Trigonal Sr2VTeO6 from first principles

The starting structure is that of Ba2NiTeO6 (R-3m), with Ni replaced by V, and Ba replaced by Sr.

Method
VASP relaxed the atoms and the lattice in PBE+U, with PBE PAW potentials (O, V_pv, Sr_sv, Te), a 520 eV cutoff, Gaussian smearing of 0.05 eV, U = 3.25 eV on V d and 5×5×5 k-points along the computed cell's own vectors. r2SCAN was run once at that geometry, with no U, from the same starting spins. The spins are collinear and spin–orbit coupling is left out, so no moment has an orbital part. An atom's moment is the part within a sphere round it, so the atoms' moments needn't add up to the cell's. In a test, such moments on V to Ni lay typically 0.2 to 0.4 μB from measured ordered moments. In a test, a search of spin orders like the one below ended with antiparallel spins for three in four known antiferromagnets, and with parallel ones for seven in eight ferromagnets.

Computing times, on virtual CPUs of a shared Intel Xeon server
Method | k-points | Work | Runs | Total CPU time
PBE+U (VASP) | 5×5×5 | 1 cell of 20 atoms, relaxed | 10 | 4.1 h
r2SCAN (VASP) | 5×5×5 | 1 cell of 20 atoms, fixed geometry | 1 | 84 min
A total includes any relaxation, mostly from another method's geometry, and further runs for band edges, spin states, other properties or references, whose cells and meshes can differ.

A machine-learned potential finds that the relaxed structure, once disturbed, distorts and gains about 58 meV per atom or more. The PBE+U formation energy is against the pure elements, each relaxed by the same method but with no U on V. It includes the fitted corrections of Wang et al. (2021) that the Materials Project uses: −0.687 eV for each O and −1.700 eV for each V. In a test on known compounds, such values lay typically 0.05 eV per atom from measured enthalpies, and over 0.18 in one case of ten. It doesn't show whether the crystal is stable against other compounds.

Results
Net spin moment of the 20-atom cell: PBE+U gives 0.00 μB, r2SCAN gives 0.01 μB
Formation energy: PBE+U gives −2.416 eV/atom
Volume: PBE+U gives 14.07 Å³ per atom

In PBE+U the state given has antiparallel spins that cancel, and a gap at the computed k-points. Its spins started with sizes of 3 μB on V. The crystal was first relaxed from a start with parallel spins, and one other pattern of signs was then tried at that geometry. That lay 8 meV per atom of V below the first state, so it was relaxed in its turn and is the one given. The first had parallel spins, with a net moment of 6.00 μB for this cell. So small a difference leaves the true order open. The relaxation kept the symmetry of the atoms and their starting spins. Any distortions of under 0.02 Å were then averaged out.

Structure
The crystal is trigonal (R-3m). Its 20-atom cell in extended XYZ format, in Å:
20
Lattice="-5.8088 0 0 2.9044 -5.0306 0 2.9044 1.6769 9.6274" pbc="T T T"
O -2.904 -3.506 1.187
O -4.488 -0.762 1.187
O -1.32 -0.762 1.187
O 1.32 -2.591 8.441
O 2.904 0.152 8.441
O 4.488 -2.591 8.441
O 2.904 -3.263 5.97
O 1.531 -0.884 5.97
O -1.531 -2.47 3.657
O -2.904 -0.091 3.657
O 1.531 -2.47 3.657
O -1.531 -0.884 5.97
V -2.904 -1.677 2.084
V 2.904 -1.677 7.543
Sr 0 -3.354 1.624
Sr 0 0 8.004
Sr 0 -3.354 6.001
Sr 0 0 3.627
Te 2.904 -1.677 4.814
Te 0 0 0

Spin moments in μB, in the same order of atoms:
PBE+U: 0.01 0.01 0.01 −0.01 −0.01 −0.01 0.01 0.01 −0.01 −0.01 −0.01 0.01 2.62 −2.62 0.01 −0.01 0.00 0.00 0.00 0.00
r2SCAN: −0.01 −0.01 −0.01 0.01 0.01 0.01 −0.01 −0.01 0.01 0.01 0.01 −0.01 −2.52 2.51 −0.01 0.01 0.00 0.00 0.00 0.00